Computed properties of CoFePtNi9 (P4mm)

This crystal was modelled from MnFePtNi9 (P4mm; itself made from Ni3Fe by substitution) by replacing Mn by Co.

Method
Structure relaxed by PBE in the program VASP. Relaxed separately: the machine-learned potential MACE-MPA-0.

Computing times, on virtual CPUs of a shared server
Method | k-points | One run
PBE (VASP) | 9×9×3 | 2.6 min on 8 CPUs
MACE-MPA-0 | n/a | under 1 s on 1 CPU
One run is the wall time to compute the 12-atom cell from scratch, at fixed geometry with those k-points, plus any analysis of its bands, orbitals and charges, which differs between methods.

The density of states is a broadened average over interpolated bands, and can be 20% or more from the value at the Fermi level itself. The spins were started parallel, and another order may lie lower.

Properties
Formation energy (eV/atom): PBE gives −0.046, MACE-MPA-0 gives −0.044
Spin moment per atom (μB): PBE gives 0.86
Volume per atom (Å³): PBE gives 11.41, MACE-MPA-0 gives 11.47
Bulk modulus (GPa): MACE-MPA-0 gives 217
Density of states within 0.4 eV of E_F (states/eV per atom): PBE gives 1.27

It has no band gap in PBE, and the states at the Fermi level are mainly Ni d.

Stability
At 0 K, MACE-MPA-0 finds no imaginary vibration in a supercell of 48 atoms.

Structure
The crystal is tetragonal (P4mm). Its primitive cell in JSON:
{"lattice_angstrom": [[2.5331, 0.0, 2.5331], [2.5331, 0.0, -2.5331], [0.0, 10.6656, 0.0]], "species": ["Co", "Fe", "Ni", "Ni", "Ni", "Ni", "Ni", "Ni", "Ni", "Ni", "Ni", "Pt"], "fractional": [[0.0, 0.0, 0.3351], [0.0, 0.0, 0.6632], [0.0, 0.5, 0.1774], [0.5, 0.5, 0.9998], [0.5, 0.0, 0.1774], [0.0, 0.5, 0.4989], [0.5, 0.5, 0.3378], [0.5, 0.0, 0.4989], [0.0, 0.5, 0.824], [0.5, 0.5, 0.6618], [0.5, 0.0, 0.824], [0.0, 0.0, 0.0017]]}